Relaxed structures: Co6NiCu5

In Co6NiCu5, one Co atom in 12 (site 3 of 6) was replaced by Mn or Fe. All runs used one cell of 24 atoms, in which the atoms and the lattice relaxed.

Co6NiCu5 (Pm), spin-polarized, relaxed in r2SCAN:
{"group": "Pm", "cell": {"a": 4.355, "b": 4.078, "c": 7.511, "beta": 90.93}, "sites": [["Co", "1a", 0.3338, 0, 0.666], ["Co", "1a", 0.8373, 0, 0.5091], ["Co", "1a", 0.8386, 0, 0.1735], ["Co", "1b", 0.155, 0.5, 0.5055], ["Co", "1b", 0.1631, 0.5, 0.8202], ["Co", "1b", 0.6665, 0.5, 0.663], ["Cu", "1a", 0.3333, 0, 0.3353], ["Cu", "1a", 0.3409, 0, 0.0003], ["Cu", "1b", 0.1645, 0.5, 0.1624], ["Cu", "1b", 0.6602, 0.5, 0.3301], ["Cu", "1b", 0.6671, 0.5, 0.996], ["Ni", "1a", 0.8398, 0, 0.8387]]}

Co6NiCu5 (Pm), spin-polarized, relaxed in PBEsol:
{"group": "Pm", "cell": {"a": 4.291, "b": 4.046, "c": 7.461, "beta": 90.07}, "sites": [["Co", "1a", 0.3372, 0, 0.6656], ["Co", "1a", 0.8319, 0, 0.1712], ["Co", "1a", 0.8366, 0, 0.5026], ["Co", "1b", 0.1589, 0.5, 0.5074], ["Co", "1b", 0.1663, 0.5, 0.8223], ["Co", "1b", 0.665, 0.5, 0.6659], ["Cu", "1a", 0.3319, 0, 0.3349], ["Cu", "1a", 0.3325, 0, 0.9981], ["Cu", "1b", 0.1659, 0.5, 0.1654], ["Cu", "1b", 0.6659, 0.5, 0.3348], ["Cu", "1b", 0.6711, 0.5, 0.9984], ["Ni", "1a", 0.8367, 0, 0.8335]]}

Mn substituting for Co (site 3 of 6) in Co6NiCu5 (Pm), 1 in 12, spin-polarized, relaxed in r2SCAN:
24
Lattice="-4.3793 4.1066 0.0188 4.3793 4.1066 -0.0188 0.0326 -4.1066 -7.512" pbc="T T T"
Cu 1.527 -2.049 -7.493
Cu 1.527 2.049 -7.493
Ni 0.719 0 -6.318
Ni 0.726 4.107 -6.302
Co -0.65 -2.089 -6.178
Co -0.65 2.089 -6.178
Mn -1.51 0 -5.022
Co 2.946 0 -5.032
Co 1.464 1.957 -4.977
Co -2.916 2.149 -4.959
Co 0.701 0 -3.781
Co 3.727 2.035 -3.822
Co -0.652 2.071 -3.803
Co 0.67 4.107 -3.75
Cu -2.868 2.054 -2.473
Cu 1.511 2.052 -2.492
Cu -1.482 4.107 -2.521
Cu 2.899 4.107 -2.492
Co 0.707 0 -1.303
Co 0.71 4.107 -1.269
Cu -0.687 2.056 -1.235
Cu -0.687 6.157 -1.235
Cu -1.485 4.107 -0.038
Cu 2.902 4.107 -0.013

Mn substituting for Co (site 3 of 6) in Co6NiCu5 (Pm), 1 in 12, spin-polarized, relaxed in PBEsol:
24
Lattice="-4.3047 4.0549 0.0039 4.3047 4.0549 -0.0039 0.0067 -4.0549 -7.4628" pbc="T T T"
Cu 2.876 0 -7.456
Cu 1.435 -2.03 -7.448
Cu 1.435 2.03 -7.448
Co -0.699 -2.048 -6.152
Ni 0.697 0 -6.234
Co -0.699 2.048 -6.152
Ni 0.702 4.055 -6.21
Mn -1.453 0 -4.979
Co 2.855 0 -4.975
Co 1.434 1.984 -4.964
Co -2.871 2.071 -4.96
Co -0.67 2.036 -3.785
Co 3.634 2.019 -3.789
Co 0.704 0 -3.729
Co 0.679 4.055 -3.735
Cu -2.854 2.024 -2.494
Cu 1.451 2.031 -2.498
Cu -1.435 4.055 -2.498
Cu 2.871 4.055 -2.488
Co 0.72 0 -1.276
Co 0.722 4.055 -1.275
Cu -0.7 2.028 -1.236
Cu -0.7 6.082 -1.236
Cu -1.437 4.055 -0.006

Fe substituting for Co (site 3 of 6) in Co6NiCu5 (Pm), 1 in 12, spin-polarized, relaxed in r2SCAN:
24
Lattice="-4.3756 4.0839 0.0481 4.3756 4.0839 -0.0481 0.0838 -4.0839 -7.5062" pbc="T T T"
Cu 1.559 -2.045 -7.48
Cu 1.559 2.045 -7.48
Ni 0.759 0 -6.317
Ni 0.765 4.084 -6.306
Co -0.622 -2.054 -6.158
Co -0.622 2.054 -6.158
Fe -1.43 0 -5.013
Co 2.971 0 -5.044
Co 1.516 2.014 -4.972
Co -2.86 2.07 -4.924
Co 0.741 0 -3.819
Co -0.627 2.045 -3.784
Co 3.748 2.039 -3.832
Co 0.727 4.084 -3.813
Cu 1.523 2.046 -2.481
Cu -1.446 4.084 -2.512
Cu 2.933 4.084 -2.545
Cu -2.853 2.038 -2.433
Co 0.71 0 -1.311
Co 0.714 4.084 -1.313
Cu -0.693 2.041 -1.209
Cu -0.693 6.127 -1.209
Cu -1.497 4.084 -0.016
Cu 2.872 4.084 -0.044

Fe substituting for Co (site 3 of 6) in Co6NiCu5 (Pm), 1 in 12, spin-polarized, relaxed in PBEsol:
24
Lattice="-4.2917 4.0489 0.0029 4.2917 4.0489 -0.0029 0.005 -4.0489 -7.4736" pbc="T T T"
Cu 1.419 -2.026 -7.46
Cu 2.872 0 -7.463
Cu 1.419 2.026 -7.46
Co -0.711 -2.03 -6.155
Ni 0.703 0 -6.237
Co -0.711 2.03 -6.155
Ni 0.707 4.049 -6.222
Fe -1.434 0 -4.98
Co 2.85 0 -4.98
Co 1.43 1.998 -4.972
Co -2.862 2.051 -4.969
Co -0.677 2.027 -3.791
Co 3.614 2.022 -3.794
Co 0.697 4.049 -3.752
Co 0.702 0 -3.746
Cu -1.425 0 -2.492
Cu -2.854 2.023 -2.499
Cu 1.438 2.025 -2.502
Cu -1.424 4.049 -2.504
Co 0.723 0 -1.276
Co 0.723 4.049 -1.277
Cu -0.707 2.025 -1.237
Cu -0.707 6.073 -1.237
Cu -1.428 4.049 0.002
